Computed properties of Ti6W5Rh (Immm)

This crystal was modelled from Ta6W5Ru (Immm) by replacing Ta by Ti, then replacing Ru by Rh.

r2SCAN: meta-GGA DFT (VASP), gave the structure
HSE06: hybrid DFT (VASP), at the r2SCAN geometry
PBEsol: plane-wave DFT (Quantum ESPRESSO), relaxed for itself
SevenNet-l3i5: machine-learned potential, relaxed for itself

Computing times, on virtual CPUs of a shared Intel Xeon server
Method | k-points | One run
r2SCAN (VASP) | 7×7×7 | not given
r2SCAN (GPAW) | 7×7×7 | 35 min on 8 CPUs
PBEsol (Quantum ESPRESSO) | 7×7×7 | not given
MS0 (VASP) | 7×7×7 | not given
HSE06 (VASP) | 8×8×8 | not given
SevenNet-l3i5 | n/a | under 1 s on 1 CPU
One run is the wall time to compute the 12-atom cell from scratch, at fixed geometry with those k-points, plus any analysis of its bands, orbitals and charges, which differs between methods. HSE06 (VASP) takes its exact exchange from every second k-point along each axis.

HSE06 tends to make a metal's bands too wide and its moments too large, so a GGA is often nearer to measurement. The density of states is a broadened average over interpolated bands, and can be 20% or more from the value at the Fermi level itself.

data_Ti6W5Rh
_symmetry_space_group_name_H-M 'Immm'
_symmetry_Int_Tables_number 71
_cell_length_a 4.469
_cell_length_b 6.345
_cell_length_c 13.284
_cell_angle_alpha 90
_cell_angle_beta 90
_cell_angle_gamma 90
loop_
_atom_site_label
_atom_site_fract_x
_atom_site_fract_y
_atom_site_fract_z
Rh1 0 0 0.5
Ti1 0 0.2542 0
Ti2 0 0.2481 0.3345
W1 0.5 0 0
W2 0 0 0.1642
W3 0 0.5 0.1727

At 0 K, SevenNet-l3i5 finds no imaginary vibration in a supercell of 48 atoms.

Property | Method and value
Formation energy (eV/atom) | r2SCAN gives −0.082, PBEsol gives −0.111, SevenNet-l3i5 gives −0.269
Volume per atom (Å³) | r2SCAN gives 15.69, PBEsol gives 15.28, SevenNet-l3i5 gives 15.80
Bulk modulus (GPa) | SevenNet-l3i5 gives 190
Density of states within 0.4 eV of E_F (states/eV per atom) | r2SCAN gives 1.17, HSE06 gives 0.96, PBEsol gives 1.18

It has no band gap in r2SCAN, and the states at the Fermi level are mainly W d and Ti d. It has none in HSE06 either.